Magnetic moments of KMn2F7 (Cmmm)

The starting structure is that of KTi2F7 (Cmmm), with Ti replaced by Mn.

Method
VASP relaxed the atoms and the lattice in PBE+U, with PBE PAW potentials (F, K_sv, Mn_pv), a 520 eV cutoff, Gaussian smearing of 0.05 eV, U = 3.9 eV on Mn d and 6×4×2 k-points along the computed cell's own vectors. r2SCAN was run once at that geometry, with no U, from the same starting spins. The spins are collinear and spin–orbit coupling is left out, so no moment has an orbital part. An atom's moment is the part within a sphere round it, so the atoms' moments needn't add up to the cell's. In a test, such moments on V to Ni lay typically 0.2 to 0.4 μB from measured ordered moments. In a test, a search of spin orders like the one below ended with antiparallel spins for three in four known antiferromagnets, and with parallel ones for seven in eight ferromagnets.

Computing times, on virtual CPUs of a shared Intel Xeon server
Method | k-points | Work | Runs | Total CPU time
PBE+U (VASP) | 6×4×2 | 1 cell of 20 atoms, relaxed | 8 | 3.2 h
r2SCAN (VASP) | 6×4×2 | 1 cell of 20 atoms, fixed geometry | 1 | 78 min
A total includes any relaxation, mostly from another method's geometry, and further runs for band edges, spin states, other properties or references, whose cells and meshes can differ.

A machine-learned potential finds that the relaxed structure, once disturbed, distorts and gains about 60 meV per atom or more. The PBE+U formation energy is against the pure elements, each relaxed by the same method but with no U on Mn. It includes the fitted corrections of Wang et al. (2021) that the Materials Project uses: −0.462 eV for each F and −1.668 eV for each Mn. In a test on known compounds, such values lay typically 0.05 eV per atom from measured enthalpies, and over 0.18 in one case of ten. It doesn't show whether the crystal is stable against other compounds.

Results
Net spin moment of the 20-atom cell: PBE+U gives 0.00 μB, r2SCAN gives 0.00 μB
Formation energy: PBE+U gives −2.818 eV/atom
Volume: PBE+U gives 14.68 Å³ per atom

In PBE+U the state given has antiparallel spins that cancel, and a gap at the computed k-points. Its spins started with sizes of 5 μB on Mn. The cell was doubled to hold this order. The crystal was first relaxed from a start with parallel spins, and two other patterns of signs were then tried at that geometry. The lower lay 8 meV per atom of Mn below the first state, so it was relaxed in its turn and is the one given. The first had parallel spins, with a net moment of 16.00 μB for this cell. So small a difference leaves the true order open. The relaxation kept the symmetry of the atoms and their starting spins. Any distortions of under 0.02 Å were then averaged out.

Structure
The crystal is orthorhombic (Cmmm). Its 20-atom cell in POSCAR format:
KMn2F7
1.0
0 0 -3.8578
-6.2455 0 0
0 12.1824 0
F K Mn
14 2 4
Direct
0.5 0.2038 0.8505
0 0.5 0.8127
0.5 0.2038 0.1495
0.5 0.5 0
0.5 0.7962 0.8505
0 0.5 0.1873
0.5 0.7962 0.1495
0.5 0.7038 0.3505
0 0 0.3127
0.5 0.7038 0.6495
0.5 0 0.5
0.5 0.2962 0.3505
0 0 0.6873
0.5 0.2962 0.6495
0 0 0
0 0.5 0.5
0.5 0.5 0.8347
0.5 0.5 0.1653
0.5 0 0.3347
0.5 0 0.6653

Spin moments in μB, in the same order of atoms:
PBE+U: −0.01 0.02 0.01 0.00 −0.01 −0.02 0.01 0.01 −0.02 −0.01 0.00 0.01 0.02 −0.01 0.00 0.00 3.85 −3.85 −3.85 3.85
r2SCAN: 0.00 0.04 0.00 0.00 0.00 −0.04 0.00 0.00 −0.04 0.00 0.00 0.00 0.04 0.00 0.00 0.00 3.76 −3.76 −3.76 3.76